Orthorhombic NbMoSi4C6 from first principles

NbMoSi4C6 was derived from ZrMoSi4C6 (Pmm2; itself made from SiC by substitution) by replacing Zr by Nb.

Structure relaxed by r2SCAN in our DFT code. Relaxed separately: the hybrid HSE06 (our DFT code), PBEsol (our DFT code) and the machine-learned potential MACE-MPA-0.

Computing times, on virtual CPUs of a shared AMD EPYC server
Method | k-points | One run
r2SCAN (our DFT code) | 10×10×2 | 79 s on 1 CPU
PBEsol (our DFT code) | 10×10×2 | 42 s on 1 CPU
SCAN (VASP) | 10×10×2 | not given
MS1 (VASP) | 10×10×2 | not given
HSE06 (our DFT code) | 10×10×2 | 77 s on 4 CPUs
HSE12s (our DFT code) | 10×10×2 | 74 s on 4 CPUs
MACE-MPA-0 | n/a | under 1 s on 1 CPU
One run is the wall time to compute the 12-atom cell from scratch, at fixed geometry with those k-points, plus any analysis of its bands, orbitals and charges, which differs between methods.

The formation energy's elemental references include diamond-cubic C. HSE06 tends to make a metal's bands too wide and its moments too large, so a GGA is often nearer to measurement. The density of states is a broadened average over interpolated bands, and can be 20% or more from the value at the Fermi level itself.

The crystal is orthorhombic (Pmm2). Its primitive cell in extended XYZ format, in Å:
12
Lattice="3.1581 0 0 0 3.1404 0 0 0 13.7889" pbc="T T T"
C 0 0 0.165
C 1.579 1.57 2.309
C 0 0 4.452
C 1.579 1.57 6.588
C 0 0 9.118
C 1.579 1.57 11.817
Si 1.579 0 3.382
Si 0 1.57 5.54
Si 1.579 0 12.865
Si 0 1.57 1.24
Nb 0 1.57 10.437
Mo 1.579 0 7.926

Property | r2SCAN | HSE06 | PBEsol | MACE-MPA-0
Formation energy (eV/atom) | −0.048 | 0.030 | 0.036 | −0.066
Volume per atom (Å³) | 11.40 | 11.29 | 11.31 | 11.36
Density of states within 0.4 eV of E_F (states/eV per atom) | 0.27 | 0.20 | 0.29 | n/a
Highest phonon at Γ (cm⁻¹) | 868 | n/a | 849 | 804

It has no band gap in r2SCAN, and the states at the Fermi level are mainly Mo d and Nb d. It has none in HSE06 or HSE12s either.

At 0 K, r2SCAN finds no imaginary vibration at the zone centre, though PBEsol finds it unstable against strain.